Relaxed structures: CsRbIn2O2

In CsRbIn2O2, every Rb atom was replaced by Na or K. Each began in the structure of CsRbIn2O2, and the atoms and the lattice relaxed within its symmetry.

CsRbIn2O2 (Cm), relaxed in LDA (CP2K):
{"group": "Cm", "cell": {"a": 13.715, "b": 3.536, "c": 6.371, "beta": 106.26}, "sites": [["Cs", "2a", 0.0003, 0, 0.0016], ["In", "2a", 0.2622, 0.5, 0.1927], ["In", "2a", 0.4581, 0, 0.4822], ["O", "2a", 0.3574, 0, 0.1456], ["O", "2a", 0.3612, 0.5, 0.5324], ["Rb", "2a", 0.2312, 0, 0.677]]}

CsNaIn2O2 (Cm), relaxed in PBEsol (our DFT code):
{"group": "Cm", "cell": {"a": 12.176, "b": 3.435, "c": 7.154, "beta": 102.56}, "sites": [["Cs", "2a", 0.4899, 0.5, 0.9742], ["In", "2a", 0.2621, 0.5, 0.2216], ["In", "2a", 0.4705, 0, 0.5009], ["Na", "2a", 0.2209, 0, 0.589], ["O", "2a", 0.349, 0.5, 0.5391], ["O", "2a", 0.3782, 0, 0.2067]]}

CsNaIn2O2 (Cm), relaxed in HSE06 (our DFT code):
{"group": "Cm", "cell": {"a": 12.31, "b": 3.458, "c": 7.388, "beta": 101.87}, "sites": [["Cs", "2a", 0.493, 0.5, 0.9793], ["In", "2a", 0.2669, 0.5, 0.2245], ["In", "2a", 0.466, 0, 0.5022], ["Na", "2a", 0.2177, 0, 0.5775], ["O", "2a", 0.3457, 0.5, 0.5308], ["O", "2a", 0.3812, 0, 0.2171]]}

CsNaIn2O2 (Cm), relaxed in LDA (CP2K):
{"group": "Cm", "cell": {"a": 11.829, "b": 3.415, "c": 7.049, "beta": 102.4}, "sites": [["Cs", "2a", 0.4873, 0.5, 0.9672], ["In", "2a", 0.2581, 0.5, 0.224], ["In", "2a", 0.475, 0, 0.4999], ["Na", "2a", 0.2226, 0, 0.5924], ["O", "2a", 0.3512, 0.5, 0.5416], ["O", "2a", 0.3763, 0, 0.2063]]}

CsKIn2O2 (Cm), relaxed in r2SCAN (our DFT code):
{"group": "Cm", "cell": {"a": 13.992, "b": 3.569, "c": 6.459, "beta": 105.63}, "sites": [["Cs", "2a", 0.0015, 0, 0.0025], ["In", "2a", 0.2639, 0.5, 0.1908], ["In", "2a", 0.4535, 0, 0.4814], ["K", "2a", 0.2373, 0, 0.6785], ["O", "2a", 0.3561, 0.5, 0.5287], ["O", "2a", 0.3581, 0, 0.1496]]}

CsKIn2O2 (Cm), relaxed in LDA (CP2K):
{"group": "Cm", "cell": {"a": 13.605, "b": 3.513, "c": 6.263, "beta": 105.87}, "sites": [["Cs", "2a", 0.0019, 0, 0.0021], ["In", "2a", 0.2593, 0.5, 0.1887], ["In", "2a", 0.4567, 0, 0.482], ["K", "2a", 0.2398, 0, 0.6825], ["O", "2a", 0.3558, 0, 0.1404], ["O", "2a", 0.357, 0.5, 0.5357]]}
